Relaxed structures: Ga2Al4N5P

In Ga2Al4N5P, every N atom was replaced by As or Sb. Each began in the structure of Ga2Al4N5P, and the atoms and the lattice relaxed within its symmetry.

Ga2Al4N5P (P3m1), relaxed in PBEsol (VASP):
{"group": "P3m1", "cell": {"a": 3.23, "c": 15.996}, "sites": [["Al", "1a", 0, 0, 0.8291], ["Al", "1c", "2/3", "1/3", 0.3618], ["Al", "1c", "2/3", "1/3", 0.6759], ["Al", "1c", "2/3", "1/3", 0.9821], ["Ga", "1a", 0, 0, 0.1402], ["Ga", "1a", 0, 0, 0.5189], ["N", "1a", 0, 0, 0.6417], ["N", "1a", 0, 0, 0.9477], ["N", "1c", "2/3", "1/3", 0.1012], ["N", "1c", "2/3", "1/3", 0.48], ["N", "1c", "2/3", "1/3", 0.7945], ["P", "1a", 0, 0, 0.2868]]}

Ga2Al4N5P (P3m1), relaxed in LDA (Quantum ESPRESSO):
{"group": "P3m1", "cell": {"a": 3.205, "c": 15.887}, "sites": [["Al", "1a", 0, 0, 0.8292], ["Al", "1c", "2/3", "1/3", 0.3617], ["Al", "1c", "2/3", "1/3", 0.6759], ["Al", "1c", "2/3", "1/3", 0.9823], ["Ga", "1a", 0, 0, 0.1404], ["Ga", "1a", 0, 0, 0.5188], ["N", "1a", 0, 0, 0.6416], ["N", "1a", 0, 0, 0.9477], ["N", "1c", "2/3", "1/3", 0.1013], ["N", "1c", "2/3", "1/3", 0.48], ["N", "1c", "2/3", "1/3", 0.7945], ["P", "1a", 0, 0, 0.2868]]}

Ga2Al4N5P (P3m1), relaxed in MS1 (VASP):
{"group": "P3m1", "cell": {"a": 3.243, "c": 15.96}, "sites": [["Al", "1a", 0, 0, 0.8289], ["Al", "1c", "2/3", "1/3", 0.3614], ["Al", "1c", "2/3", "1/3", 0.6756], ["Al", "1c", "2/3", "1/3", 0.9821], ["Ga", "1a", 0, 0, 0.1402], ["Ga", "1a", 0, 0, 0.5187], ["N", "1a", 0, 0, 0.6417], ["N", "1a", 0, 0, 0.9476], ["N", "1c", "2/3", "1/3", 0.1012], ["N", "1c", "2/3", "1/3", 0.4799], ["N", "1c", "2/3", "1/3", 0.7943], ["P", "1a", 0, 0, 0.2883]]}

Ga2Al4As5P (P3m1), relaxed in r2SCAN (VASP):
{"group": "P3m1", "cell": {"a": 3.977, "c": 19.648}, "sites": [["Al", "1a", 0, 0, 0.8349], ["Al", "1c", "2/3", "1/3", 0.0029], ["Al", "1c", "2/3", "1/3", 0.3302], ["Al", "1c", "2/3", "1/3", 0.6667], ["As", "1a", 0, 0, 0.6244], ["As", "1a", 0, 0, 0.9604], ["As", "1c", "2/3", "1/3", 0.1284], ["As", "1c", "2/3", "1/3", 0.4559], ["As", "1c", "2/3", "1/3", 0.7922], ["Ga", "1a", 0, 0, 0.1719], ["Ga", "1a", 0, 0, 0.4991], ["P", "1a", 0, 0, 0.293]]}

Ga2Al4As5P (P3m1), relaxed in PBEsol (VASP):
{"group": "P3m1", "cell": {"a": 3.977, "c": 19.636}, "sites": [["Al", "1a", 0, 0, 0.835], ["Al", "1c", "2/3", "1/3", 0.0033], ["Al", "1c", "2/3", "1/3", 0.33], ["Al", "1c", "2/3", "1/3", 0.6665], ["As", "1a", 0, 0, 0.6239], ["As", "1a", 0, 0, 0.9605], ["As", "1c", "2/3", "1/3", 0.1289], ["As", "1c", "2/3", "1/3", 0.4559], ["As", "1c", "2/3", "1/3", 0.7921], ["Ga", "1a", 0, 0, 0.1722], ["Ga", "1a", 0, 0, 0.4988], ["P", "1a", 0, 0, 0.293]]}

Ga2Al4As5P (P3m1), relaxed in LDA (Quantum ESPRESSO):
{"group": "P3m1", "cell": {"a": 3.943, "c": 19.478}, "sites": [["Al", "1a", 0, 0, 0.835], ["Al", "1c", "2/3", "1/3", 0.0033], ["Al", "1c", "2/3", "1/3", 0.3301], ["Al", "1c", "2/3", "1/3", 0.6664], ["As", "1a", 0, 0, 0.6239], ["As", "1a", 0, 0, 0.9605], ["As", "1c", "2/3", "1/3", 0.1289], ["As", "1c", "2/3", "1/3", 0.4559], ["As", "1c", "2/3", "1/3", 0.792], ["Ga", "1a", 0, 0, 0.1722], ["Ga", "1a", 0, 0, 0.4989], ["P", "1a", 0, 0, 0.293]]}

Ga2Al4Sb5P (P3m1), relaxed in PBEsol (VASP):
{"group": "P3m1", "cell": {"a": 4.253, "c": 21.067}, "sites": [["Al", "1a", 0, 0, 0.8367], ["Al", "1c", "2/3", "1/3", 0.0088], ["Al", "1c", "2/3", "1/3", 0.3224], ["Al", "1c", "2/3", "1/3", 0.6645], ["Ga", "1a", 0, 0, 0.1805], ["Ga", "1a", 0, 0, 0.4938], ["P", "1a", 0, 0, 0.2935], ["Sb", "1a", 0, 0, 0.6195], ["Sb", "1a", 0, 0, 0.9635], ["Sb", "1c", "2/3", "1/3", 0.1356], ["Sb", "1c", "2/3", "1/3", 0.4498], ["Sb", "1c", "2/3", "1/3", 0.7914]]}

Ga2Al4Sb5P (P3m1), relaxed in LDA (Quantum ESPRESSO):
{"group": "P3m1", "cell": {"a": 4.208, "c": 20.852}, "sites": [["Al", "1a", 0, 0, 0.8367], ["Al", "1c", "2/3", "1/3", 0.0086], ["Al", "1c", "2/3", "1/3", 0.3227], ["Al", "1c", "2/3", "1/3", 0.6646], ["Ga", "1a", 0, 0, 0.1802], ["Ga", "1a", 0, 0, 0.4941], ["P", "1a", 0, 0, 0.2934], ["Sb", "1a", 0, 0, 0.6197], ["Sb", "1a", 0, 0, 0.9633], ["Sb", "1c", "2/3", "1/3", 0.1353], ["Sb", "1c", "2/3", "1/3", 0.4501], ["Sb", "1c", "2/3", "1/3", 0.7914]]}

Ga2Al4Sb5P (P3m1), relaxed in MS1 (VASP):
{"group": "P3m1", "cell": {"a": 4.267, "c": 21.225}, "sites": [["Al", "1a", 0, 0, 0.836], ["Al", "1c", "2/3", "1/3", 0.0076], ["Al", "1c", "2/3", "1/3", 0.3237], ["Al", "1c", "2/3", "1/3", 0.6647], ["Ga", "1a", 0, 0, 0.1798], ["Ga", "1a", 0, 0, 0.496], ["P", "1a", 0, 0, 0.2929], ["Sb", "1a", 0, 0, 0.6204], ["Sb", "1a", 0, 0, 0.9625], ["Sb", "1c", "2/3", "1/3", 0.1344], ["Sb", "1c", "2/3", "1/3", 0.4512], ["Sb", "1c", "2/3", "1/3", 0.791]]}
